GaAl2BN4 (Imm2)

The starting structure is that of BN (P-6m2), with 1/2 of the B replaced by Al and 1/4 of the B replaced by Ga in one ordered arrangement.

Method
Structure relaxed by r2SCAN in the program VASP. Also run on that structure: the hybrid HSE06 (VASP). Relaxed separately: PBEsol (VASP) and the machine-learned potential PET-OMat-S.

Computing times, on virtual CPUs of a shared Intel Xeon server
Method | k-points | One run
r2SCAN (VASP) | 8×8×8 | 3.7 min on 1 CPU
PBEsol (VASP) | 8×8×8 | 94 s on 1 CPU
MS2 (VASP) | 8×8×8 | 4.9 min on 1 CPU
mTASK (VASP) | 8×8×8 | 7.7 min on 1 CPU
HSE06 (VASP) | 5×5×5 | 9.6 min on 16 CPUs
PET-OMat-S | n/a | under 1 s on 1 CPU
One run is the wall time to compute the 8-atom cell from scratch, at fixed geometry with those k-points, plus any analysis of its bands, orbitals and charges, which differs between methods.

A machine-learned potential finds that this structure, once disturbed, distorts and gains at least 331 meV per atom.

Properties
Property | r2SCAN | HSE06 | PBEsol | PET-OMat-S
Band gap (eV) | 2.93 | 3.69 | 2.52 | n/a
Formation energy (eV/atom) | −0.815 | n/a | −0.746 | −0.680
Volume per atom (Å³) | 10.00 | n/a | 9.80 | 10.37
Harmonic-mean electron mass (m_e) | 0.306 | n/a | 0.304 | n/a
Harmonic-mean hole mass (m_e) | 1.31 | n/a | 1.35 | n/a

In r2SCAN the gap is indirect; the valence edge is mainly N p.

Stability
At 0 K, PET-OMat-S finds it unstable, with imaginary vibration at the zone centre (down to 89i cm⁻¹).

Structure
The crystal is orthorhombic (Imm2). Its primitive cell in fractional coordinates:
a, b, c = 2.96, 5.208, 5.989 Å; α, β, γ = 64.23°, 104.31°, 90°
B 0 0.6367 0
N 0.2827 0.3959 0.5654
N 0.5 0.7682 0
N 0.7173 0.9612 0.4346
N 0 0.3702 0
Al 0.7189 0.3095 0.4377
Al 0.2811 0.7472 0.5623
Ga 0.5 0.1444 0

Al has 3 N at 1.80 to 1.82 Å; Ga has 5 N at 1.89 to 2.26 Å; B has 3 N at 1.39 to 1.63 Å.